Relaxed structures: KNaGeAs2

In KNaGeAs2, a fraction x of the Ge atoms was replaced by Si. Every composition used one cell of 20 atoms with 4 of these sites, and the atoms and the lattice relaxed.

KNaGeAs2 (C2), relaxed in PBE (VASP):
{"group": "C2", "cell": {"a": 9.502, "b": 12.933, "c": 6.651, "beta": 134.28}, "sites": [["As", "4c", 0.1762, 0.8591, 0.9259], ["As", "4c", 0.1812, 0.6432, 0.4308], ["Ge", "2a", 0, 0.7507, 0], ["Ge", "2b", 0, 0.7507, 0.5], ["K", "4c", 0.1639, 0.108, 0.9142], ["Na", "4c", 0.1579, 0.3889, 0.4071]]}

K2Na2SiGeAs4 (C2), relaxed in PBE (VASP):
{"group": "C2", "cell": {"a": 9.367, "b": 12.926, "c": 6.538, "beta": 133.73}, "sites": [["As", "4c", 0.1723, 0.8579, 0.9105], ["As", "4c", 0.1776, 0.6446, 0.4339], ["Ge", "2a", 0, 0.7516, 0], ["K", "4c", 0.163, 0.1072, 0.912], ["Na", "4c", 0.1604, 0.3896, 0.4029], ["Si", "2b", 0, 0.7498, 0.5]]}

KNaSiAs2 (C2), relaxed in PBE (VASP):
{"group": "C2", "cell": {"a": 9.306, "b": 12.895, "c": 6.403, "beta": 133.4}, "sites": [["As", "4c", 0.1709, 0.8564, 0.9208], ["As", "4c", 0.1758, 0.6467, 0.4257], ["K", "4c", 0.1625, 0.1065, 0.9126], ["Na", "4c", 0.1639, 0.3897, 0.4137], ["Si", "2a", 0, 0.7508, 0], ["Si", "2b", 0, 0.7509, 0.5]]}
